Relaxed structures: WMoSe4

In WMoSe4, every Se atom was replaced by S or Te. Each began in the structure of WMoSe4, and the atoms and the lattice relaxed within its symmetry.

WMoSe4 (P-3m1), relaxed in rVV10:
{"group": "P-3m1", "cell": {"a": 3.354, "c": 26.306}, "sites": [["Mo", "2d", "1/3", "2/3", 0.6248], ["Se", "2d", "1/3", "2/3", 0.3111], ["Se", "2d", "1/3", "2/3", 0.4394], ["Se", "2d", "1/3", "2/3", 0.8103], ["Se", "2d", "1/3", "2/3", 0.9392], ["W", "2d", "1/3", "2/3", 0.1252]]}

WMoS4 (P-3m1), relaxed in rVV10:
{"group": "P-3m1", "cell": {"a": 3.214, "c": 24.905}, "sites": [["Mo", "2d", "1/3", "2/3", 0.6247], ["S", "2d", "1/3", "2/3", 0.312], ["S", "2d", "1/3", "2/3", 0.4386], ["S", "2d", "1/3", "2/3", 0.8111], ["S", "2d", "1/3", "2/3", 0.9384], ["W", "2d", "1/3", "2/3", 0.1253]]}

WMoTe4 (P-3m1), relaxed in rVV10:
{"group": "P-3m1", "cell": {"a": 3.598, "c": 28.477}, "sites": [["Mo", "2d", "1/3", "2/3", 0.6248], ["Te", "2d", "1/3", "2/3", 0.3111], ["Te", "2d", "1/3", "2/3", 0.4393], ["Te", "2d", "1/3", "2/3", 0.8106], ["Te", "2d", "1/3", "2/3", 0.9391], ["W", "2d", "1/3", "2/3", 0.1252]]}

WMoS4 (P-3m1), held on the lattice of WMoSe4, relaxed in rVV10:
{"group": "P-3m1", "cell": {"a": 3.354, "c": 26.31}, "sites": [["Mo", "2d", "1/3", "2/3", 0.6245], ["S", "2d", "1/3", "2/3", 0.3169], ["S", "2d", "1/3", "2/3", 0.434], ["S", "2d", "1/3", "2/3", 0.8158], ["S", "2d", "1/3", "2/3", 0.9332], ["W", "2d", "1/3", "2/3", 0.1255]]}
